Relaxed structures: Cs2K2ZnP2

Biaxial strain was applied to Cs2K2ZnP2 in the (11-20) plane. Positive strain is tensile. Indices refer to the conventional cell of the ordered crystal (R-3m). The atoms and the rest of the lattice relaxed, so that the only stress is the imposed one.

Cs2K2ZnP2 (R-3m), relaxed in r2SCAN (our DFT code):
{"group": "R-3m", "cell": {"a": 6.034, "c": 25.784}, "sites": [["Cs", "6c", 0, 0, 0.3802], ["K", "6c", 0, 0, 0.2082], ["P", "6c", 0, 0, 0.0853], ["Zn", "3a", 0, 0, 0]]}

Cs2K2ZnP2 (R-3m), relaxed in WC (SIESTA):
{"group": "R-3m", "cell": {"a": 5.921, "c": 25.762}, "sites": [["Cs", "6c", 0, 0, 0.3816], ["K", "6c", 0, 0, 0.2084], ["P", "6c", 0, 0, 0.0863], ["Zn", "3a", 0, 0, 0]]}

Cs2K2ZnP2 (R-3m), -0.75% biaxial strain in the (11-20) plane, relaxed in r2SCAN (our DFT code):
{"group": "C2/m", "cell": {"a": 10.373, "b": 6.064, "c": 9.204, "beta": 112.06}, "sites": [["Cs", "4i", 0.1192, 0.5, 0.8581], ["K", "4i", 0.2087, 0, 0.6262], ["P", "4i", 0.0847, 0, 0.2573], ["Zn", "2a", 0, 0, 0]]}

Cs2K2ZnP2 (R-3m), -0.75% biaxial strain in the (11-20) plane, relaxed in PBEsol (our DFT code):
{"group": "C2/m", "cell": {"a": 10.194, "b": 5.958, "c": 9.133, "beta": 111.84}, "sites": [["Cs", "4i", 0.119, 0.5, 0.8574], ["K", "4i", 0.2088, 0, 0.6264], ["P", "4i", 0.0853, 0, 0.2589], ["Zn", "2a", 0, 0, 0]]}

Cs2K2ZnP2 (R-3m), -0.75% biaxial strain in the (11-20) plane, relaxed in WC (SIESTA):
{"group": "C2/m", "cell": {"a": 10.178, "b": 5.95, "c": 9.173, "beta": 111.71}, "sites": [["Cs", "4i", 0.1179, 0.5, 0.8542], ["K", "4i", 0.2089, 0, 0.6267], ["P", "4i", 0.0858, 0, 0.2604], ["Zn", "2a", 0, 0, 0]]}

Cs2K2ZnP2 (R-3m), +0.75% biaxial strain in the (11-20) plane, relaxed in r2SCAN (our DFT code):
{"group": "C2/m", "cell": {"a": 10.53, "b": 6.004, "c": 9.343, "beta": 112.06}, "sites": [["Cs", "4i", 0.1203, 0.5, 0.8606], ["K", "4i", 0.2078, 0, 0.6228], ["P", "4i", 0.0861, 0, 0.2544], ["Zn", "2a", 0, 0, 0]]}

Cs2K2ZnP2 (R-3m), +0.75% biaxial strain in the (11-20) plane, relaxed in PBEsol (our DFT code):
{"group": "C2/m", "cell": {"a": 10.348, "b": 5.902, "c": 9.271, "beta": 111.84}, "sites": [["Cs", "4i", 0.1199, 0.5, 0.8595], ["K", "4i", 0.2079, 0, 0.6234], ["P", "4i", 0.0864, 0, 0.256], ["Zn", "2a", 0, 0, 0]]}

Cs2K2ZnP2 (R-3m), +0.75% biaxial strain in the (11-20) plane, relaxed in WC (SIESTA):
{"group": "C2/m", "cell": {"a": 10.332, "b": 5.892, "c": 9.312, "beta": 111.71}, "sites": [["Cs", "4i", 0.1188, 0.5, 0.8561], ["K", "4i", 0.2081, 0, 0.6238], ["P", "4i", 0.087, 0, 0.2577], ["Zn", "2a", 0, 0, 0]]}

Cs2K2ZnP2 (R-3m), +1.5% biaxial strain in the (11-20) plane, relaxed in r2SCAN (our DFT code):
{"group": "C2/m", "cell": {"a": 10.608, "b": 5.975, "c": 9.413, "beta": 112.06}, "sites": [["Cs", "4i", 0.1206, 0.5, 0.8617], ["K", "4i", 0.2077, 0, 0.6214], ["P", "4i", 0.0871, 0, 0.253], ["Zn", "2a", 0, 0, 0]]}

Cs2K2ZnP2 (R-3m), +1.5% biaxial strain in the (11-20) plane, relaxed in PBEsol (our DFT code):
{"group": "C2/m", "cell": {"a": 10.425, "b": 5.874, "c": 9.341, "beta": 111.84}, "sites": [["Cs", "4i", 0.1202, 0.5, 0.8604], ["K", "4i", 0.2078, 0, 0.622], ["P", "4i", 0.0872, 0, 0.2545], ["Zn", "2a", 0, 0, 0]]}

Cs2K2ZnP2 (R-3m), +1.5% biaxial strain in the (11-20) plane, relaxed in WC (SIESTA):
{"group": "C2/m", "cell": {"a": 10.409, "b": 5.863, "c": 9.381, "beta": 111.71}, "sites": [["Cs", "4i", 0.1188, 0.5, 0.8569], ["K", "4i", 0.2079, 0, 0.6226], ["P", "4i", 0.0881, 0, 0.2563], ["Zn", "2a", 0, 0, 0]]}

Cs2K2ZnP2 (R-3m), +1.5% biaxial strain in the (11-20) plane, other dimensions held, relaxed in r2SCAN (our DFT code):
{"group": "C2/m", "cell": {"a": 10.608, "b": 6.034, "c": 9.413, "beta": 112.06}, "sites": [["Cs", "4i", 0.1201, 0.5, 0.8606], ["K", "4i", 0.2075, 0, 0.6213], ["P", "4i", 0.0861, 0, 0.2531], ["Zn", "2a", 0, 0, 0]]}

Cs2K2ZnP2 (R-3m), +1.5% biaxial strain in the (11-20) plane, other dimensions held, relaxed in PBEsol (our DFT code):
{"group": "C2/m", "cell": {"a": 10.425, "b": 5.93, "c": 9.341, "beta": 111.84}, "sites": [["Cs", "4i", 0.1197, 0.5, 0.8593], ["K", "4i", 0.2077, 0, 0.6219], ["P", "4i", 0.0864, 0, 0.2546], ["Zn", "2a", 0, 0, 0]]}

Cs2K2ZnP2 (R-3m), +1.5% biaxial strain in the (11-20) plane, other dimensions held, relaxed in WC (SIESTA):
{"group": "C2/m", "cell": {"a": 10.409, "b": 5.921, "c": 9.381, "beta": 111.71}, "sites": [["Cs", "4i", 0.1183, 0.5, 0.8557], ["K", "4i", 0.2078, 0, 0.6227], ["P", "4i", 0.0872, 0, 0.2564], ["Zn", "2a", 0, 0, 0]]}
